Relaxed structures: TaMoS2Se2

In TaMoS2Se2, every Mo atom was replaced by Sn, Hf or W. Each began in the structure of TaMoS2Se2, and the atoms and the lattice relaxed within its symmetry.

TaHfS2Se2 (P3m1), held on the lattice of TaMoS2Se2, relaxed in PBE+D3(BJ) (VASP):
{"group": "P3m1", "cell": {"a": 3.29, "c": 12.332}, "sites": [["Hf", "1a", 0, 0, 0.7646], ["S", "1a", 0, 0, 0.112], ["S", "1b", "1/3", "2/3", 0.8924], ["Se", "1a", 0, 0, 0.3784], ["Se", "1b", "1/3", "2/3", 0.6161], ["Ta", "1b", "1/3", "2/3", 0.2365]]}
